Relaxed structures: Ge2SbAlTe5

In Ge2SbAlTe5, one Te atom in 20 (next to 6 Ge) was replaced by P, I or Bi. All runs used one cell of 36 atoms, in which the atoms and the lattice relaxed.

P substituting for Te (next to 6 Ge) in Ge2SbAlTe5 (P3m1), 1 in 20, relaxed in rev-vdW-DF2 (VASP):
{"group": "P3m1", "cell": {"a": 8.316, "c": 16.725}, "sites": [["Al", "1a", 0, 0, 0.3206], ["Al", "3d", 0.5068, 0.0136, 0.3141], ["Ge", "1b", "1/3", "2/3", 0.1082], ["Ge", "1c", "2/3", "1/3", 0.901], ["Ge", "3d", 0.1624, 0.3247, 0.9066], ["Ge", "3d", 0.2882, 0.1441, 0.0972], ["P", "1a", 0, 0, 0.0096], ["Sb", "1a", 0, 0, 0.6744], ["Sb", "3d", 0.0025, 0.5012, 0.6774], ["Te", "1b", "1/3", "2/3", 0.3917], ["Te", "1b", "1/3", "2/3", 0.8103], ["Te", "1c", "2/3", "1/3", 0.2154], ["Te", "1c", "2/3", "1/3", 0.5733], ["Te", "3d", 0.1649, 0.3297, 0.2153], ["Te", "3d", 0.1682, 0.3365, 0.5705], ["Te", "3d", 0.3318, 0.1659, 0.8042], ["Te", "3d", 0.3327, 0.1664, 0.403], ["Te", "3d", 0.5003, 0.0005, 0.0101]]}

I substituting for Te (next to 6 Ge) in Ge2SbAlTe5 (P3m1), 1 in 20, spin-polarized, relaxed in rev-vdW-DF2 (VASP):
{"group": "P3m1", "cell": {"a": 8.376, "c": 17.073}, "sites": [["Al", "1a", 0, 0, 0.3152], ["Al", "3d", 0.011, 0.5055, 0.3207], ["Ge", "1b", "1/3", "2/3", 0.1054], ["Ge", "1c", "2/3", "1/3", 0.9014], ["Ge", "3d", 0.1711, 0.3423, 0.8961], ["Ge", "3d", 0.3505, 0.1753, 0.1119], ["I", "1a", 0, 0, 0.0067], ["Sb", "1a", 0, 0, 0.6802], ["Sb", "3d", 0.5017, 0.0033, 0.6745], ["Te", "1b", "1/3", "2/3", 0.4057], ["Te", "1b", "1/3", "2/3", 0.8006], ["Te", "1c", "2/3", "1/3", 0.2121], ["Te", "1c", "2/3", "1/3", 0.5719], ["Te", "3d", 0.0003, 0.5002, 0.0076], ["Te", "3d", 0.1651, 0.3301, 0.5753], ["Te", "3d", 0.1674, 0.3347, 0.2148], ["Te", "3d", 0.3337, 0.1668, 0.3969], ["Te", "3d", 0.3347, 0.1674, 0.8024]]}

Bi substituting for Te (next to 6 Ge) in Ge2SbAlTe5 (P3m1), 1 in 20, relaxed in rev-vdW-DF2 (VASP):
{"group": "P3m1", "cell": {"a": 8.365, "c": 16.854}, "sites": [["Al", "1a", 0, 0, 0.3179], ["Al", "3d", 0.5006, 0.0011, 0.3175], ["Bi", "1a", 0, 0, 0.0092], ["Ge", "1b", "1/3", "2/3", 0.1082], ["Ge", "1c", "2/3", "1/3", 0.9009], ["Ge", "3d", 0.1653, 0.3306, 0.8998], ["Ge", "3d", 0.3316, 0.1658, 0.1063], ["Sb", "1a", 0, 0, 0.6753], ["Sb", "3d", 0.0009, 0.5004, 0.6757], ["Te", "1b", "1/3", "2/3", 0.4001], ["Te", "1b", "1/3", "2/3", 0.8013], ["Te", "1c", "2/3", "1/3", 0.2186], ["Te", "1c", "2/3", "1/3", 0.5723], ["Te", "3d", 0.1666, 0.3332, 0.572], ["Te", "3d", 0.1668, 0.3335, 0.2158], ["Te", "3d", 0.332, 0.166, 0.4005], ["Te", "3d", 0.3338, 0.1669, 0.8024], ["Te", "3d", 0.5001, 0.0003, 0.0089]]}
